Crystal record: SnGe3Se4 (Pm)

The starting structure is that of GeSe (Pnma), with 1/4 of the Ge replaced by Sn in one ordered arrangement.

Method
Structure relaxed by rev-vdW-DF2 in the program VASP. Also run on that structure: G0W0@PBE (VASP) and GLLB-SC (GPAW).

Computing times, on virtual CPUs of a shared server
Method | k-points | One run
rev-vdW-DF2 (VASP) | 6×6×2 | not given
GLLB-SC (GPAW) | 6×6×2 | 3.7 min on 2 CPUs
HSE06@PBE (GPAW) | 3×4×1 | 76 s on 2 CPUs
G0W0@PBE (VASP) | 3×3×1 | not given
One run is the wall time to compute the 8-atom cell from scratch, at fixed geometry with those k-points, plus any analysis of its bands, orbitals and charges, which differs between methods.

The G0W0@PBE gap is rough, as its k-mesh is coarse. In rev-vdW-DF2, the valence edge lies off the points of symmetry and was only roughly located, which at times puts the hole mass 10% or more off.

Properties
Property | rev-vdW-DF2 | G0W0@PBE | GLLB-SC
Band gap (eV) | 0.57 | 0.83 | 1.15
Formation energy (eV/atom) | −0.297 | n/a | n/a
Volume per atom (Å³) | 24.53 | n/a | n/a
Harmonic-mean electron mass (m_e) | 0.227 | n/a | 0.244
Harmonic-mean hole mass (m_e) | 0.35 | n/a | 0.38

In rev-vdW-DF2 the gap is indirect; the valence edge is mainly Se p; the conduction edge is mainly Ge p and Sn p. LDA in the program GPAW disagrees on the volume per atom, giving 22.35 Å³.

Structure
{"space_group": "Pm (No. 6)", "abc_angstrom": [4.418, 3.963, 11.21], "angles": [90, 90.41, 90], "sites": [["Ge", "1b", 0.1136, 0.5, 0.1304], ["Ge", "1a", 0.6193, 0, 0.3764], ["Ge", "1b", 0.3831, 0.5, 0.6208], ["Se", "1b", 0.4743, 0.5, 0.848], ["Se", "1a", 0.5, 0, 0.1481], ["Se", "1a", 0.9945, 0, 0.637], ["Se", "1b", 0.0051, 0.5, 0.3546], ["Sn", "1a", 0.91, 0, 0.8847]]}

Sn has 3 Se at 2.79 to 2.80 Å; Ge has 3 Se at 2.56 to 2.63 Å.